Relaxed structures: Mg3B2O6

Biaxial strain was applied to Mg3B2O6 in the (010) plane. Positive strain is tensile. The atoms and the rest of the lattice relaxed, so that the only stress is the imposed one.

Mg3B2O6 (Pnnm), -0.75% biaxial strain in the (010) plane, relaxed in PBEsol (VASP):
{"group": "Pnnm", "cell": {"a": 4.469, "b": 5.402, "c": 8.362}, "sites": [["B", "4g", 0.0468, 0.2427, 0.5], ["Mg", "2a", 0, 0, 0], ["Mg", "4f", 0, 0.5, 0.1864], ["O", "4g", 0.2492, 0.3249, 0], ["O", "8h", 0.2033, 0.2965, 0.3597]]}

Mg3B2O6 (Pnnm), +0.75% biaxial strain in the (010) plane, relaxed in PBEsol (VASP):
{"group": "Pnnm", "cell": {"a": 4.536, "b": 5.355, "c": 8.489}, "sites": [["B", "4g", 0.047, 0.2428, 0.5], ["Mg", "2a", 0, 0, 0], ["Mg", "4f", 0, 0.5, 0.1873], ["O", "4g", 0.2484, 0.8222, 0.5], ["O", "8h", 0.2025, 0.2955, 0.3613]]}

Mg3B2O6 (Pnnm), +1.5% biaxial strain in the (010) plane, relaxed in PBEsol (VASP):
{"group": "Pnnm", "cell": {"a": 4.57, "b": 5.333, "c": 8.552}, "sites": [["B", "4g", 0.0474, 0.2428, 0.5], ["Mg", "2a", 0, 0, 0], ["Mg", "4f", 0, 0.5, 0.1878], ["O", "4g", 0.2469, 0.8208, 0.5], ["O", "8h", 0.2023, 0.295, 0.362]]}

Mg3B2O6 (Pnnm), +1.5% biaxial strain in the (010) plane, other dimensions held, relaxed in PBEsol (VASP):
{"group": "Pnnm", "cell": {"a": 4.57, "b": 5.378, "c": 8.552}, "sites": [["B", "4g", 0.0466, 0.2435, 0.5], ["Mg", "2a", 0, 0, 0], ["Mg", "4f", 0, 0.5, 0.1876], ["O", "4g", 0.2475, 0.8205, 0.5], ["O", "8h", 0.2017, 0.2951, 0.3621]]}
